Computed properties of Mo2WZrS6Te2 (Cm)

Mo2WZrS6Te2 was built from W3VS6Te2 (Imm2; itself made from WS2 by substitution) by replacing V by Zr, then replacing 66.7% of the W by Mo in an ordered pattern.

How was it computed?
r2SCAN+D3(BJ): meta-GGA DFT (our DFT code), gave the structure
HSE06+D3(BJ): hybrid DFT (our DFT code), at the r2SCAN+D3(BJ) geometry
rVV10: plane-wave DFT (our DFT code), relaxed for itself

Computing times, on virtual CPUs of a shared AMD EPYC server
Method | k-points | One run
r2SCAN+D3(BJ) (our DFT code) | 10×10×10 | 2.7 min on 6 CPUs
r2SCAN+D3(BJ) (VASP) | 10×10×10 | not given
rVV10 (our DFT code) | 10×10×10 | 2.7 min on 4 CPUs
r2SCAN (our DFT code) | 10×10×10 | 4 min on 2 CPUs
HSE06+D3(BJ) (our DFT code) | 10×10×10 | 4.7 min on 16 CPUs
One run is the wall time to compute the 12-atom cell from scratch, at fixed geometry with those k-points, plus any analysis of its bands, orbitals and charges, which differs between methods.

The formation energy's elemental references include the S8 molecule. HSE06+D3(BJ) tends to make a metal's bands too wide and its moments too large, so a GGA is often nearer to measurement. The density of states is a broadened average over interpolated bands, and can be 20% or more from the value at the Fermi level itself.

Where are the atoms?
The crystal is monoclinic (Cm). Its primitive cell in POSCAR format:
Mo2WZrS6Te2
1.0
0 3.3467 0
5.8106 0 0.0023
2.9002 -1.6733 -12.8601
S Zr Te Mo W
6 1 2 2 1
Direct
0.9415 0.7492 0.8831
0.8055 0.5189 0.6109
0.0585 0.6326 0.1169
0.1943 0.132 0.3886
0.4372 0.2267 0.8745
0.5627 0.1017 0.1254
0 0.3277 0.9999
0.6754 0.6492 0.3508
0.3249 0.9988 0.6497
0.5 0.849 0
0.7499 0.9084 0.4997
0.2502 0.4058 0.5004

What does the calculation predict?
Property | Method and value
Formation energy (eV/atom) | r2SCAN+D3(BJ) gives −0.924, rVV10 gives −0.819
Volume per atom (Å³) | r2SCAN+D3(BJ) gives 20.84, rVV10 gives 21.59
Density of states within 0.4 eV of E_F (states/eV per atom) | r2SCAN+D3(BJ) gives 0.41, HSE06+D3(BJ) gives 0.29, rVV10 gives 0.48

It has no band gap in r2SCAN+D3(BJ). It has none in HSE06+D3(BJ) either.

What is known of its stability?
Its r2SCAN+D3(BJ) energy of mixing from W3ZrS6Te2 and Mo3ZrS6Te2 in the Imm2 structure is +5 meV/atom.